Trigonal MgRh4O8 from first principles

MgRh4O8 was modelled from MgCo4O8 (R3m) by replacing Co by Rh.

Structure relaxed by PBEsol in the program VASP. Also run on that structure: r2SCAN (VASP). Relaxed separately: the machine-learned potential MACE-MPA-0.

Computing times, on virtual CPUs of a shared server
Method | k-points | One run
PBEsol (VASP) | 7×7×7 | 2.3 min on 4 CPUs
r2SCAN (VASP) | 7×7×7 | 4.9 min on 16 CPUs
MACE-MPA-0 | n/a | under 1 s on 1 CPU
One run is the wall time to compute the 13-atom cell from scratch, at fixed geometry with those k-points, plus any analysis of its bands, orbitals and charges, which differs between methods.

The density of states is a broadened average over interpolated bands, and can be 20% or more from the value at the Fermi level itself.

The crystal is trigonal (R3m). Its primitive cell in POSCAR format:
MgRh4O8
1.0
3.018 1.7424 4.8054
-3.018 1.7424 4.8054
0 -3.4849 4.8054
O Mg Rh
8 1 4
Direct
0.7369 0.7369 0.7369
0.7428 0.2927 0.7428
0.2927 0.7428 0.7428
0.7428 0.7428 0.2927
0.2565 0.2565 0.7179
0.7179 0.2565 0.2565
0.2565 0.7179 0.2565
0.2615 0.2615 0.2615
0.5023 0.5023 0.5023
0.5029 0.5029 0.9917
0.9917 0.5029 0.5029
0.5029 0.9917 0.5029
0.1214 0.1214 0.1214

At 0 K, MACE-MPA-0 finds no imaginary vibration at the zone centre.

Property | Method and value
Formation energy (eV/atom) | PBEsol gives −0.950
Volume per atom (Å³) | PBEsol gives 11.66, MACE-MPA-0 gives 12.33
Bulk modulus (GPa) | MACE-MPA-0 gives 114
Density of states within 0.4 eV of E_F (states/eV per atom) | PBEsol gives 0.61, r2SCAN gives 0.50

It has no band gap in PBEsol, and the states at the Fermi level are mainly Rh d and O p. In GPAW, PBEsol gives a formation energy of −0.843 eV/atom.